Relaxed structures: Ge3Si

In Ge3Si, a fraction x of the Si atoms was replaced by Sn. Every composition used one cell of 8 atoms with 2 of these sites, and the atoms and the lattice relaxed.

Ge6SnSi (Pm), relaxed in PBEsol (GPAW):
{"group": "Pm", "cell": {"a": 6.689, "b": 4.05, "c": 7.041, "beta": 90.01}, "sites": [["Ge", "1a", 0.205, 0, 0.6646], ["Ge", "1a", 0.3095, 0, 0.3237], ["Ge", "1a", 0.6815, 0, 0.3188], ["Ge", "1b", 0.3111, 0.5, 0.8419], ["Ge", "1b", 0.6785, 0.5, 0.8505], ["Ge", "1b", 0.8182, 0.5, 0.1683], ["Si", "1b", 0.1833, 0.5, 0.1666], ["Sn", "1a", 0.813, 0, 0.6656]]}

Ge3Sn (Pmn21), relaxed in PBEsol (GPAW):
{"group": "Pmn2_1", "cell": {"a": 4.149, "b": 6.857, "c": 7.201}, "sites": [["Ge", "2a", 0, 0.2065, 0.6661], ["Ge", "2a", 0, 0.3196, 0.3425], ["Ge", "2a", 0, 0.6802, 0.3248], ["Sn", "2a", 0, 0.8199, 0.6666]]}
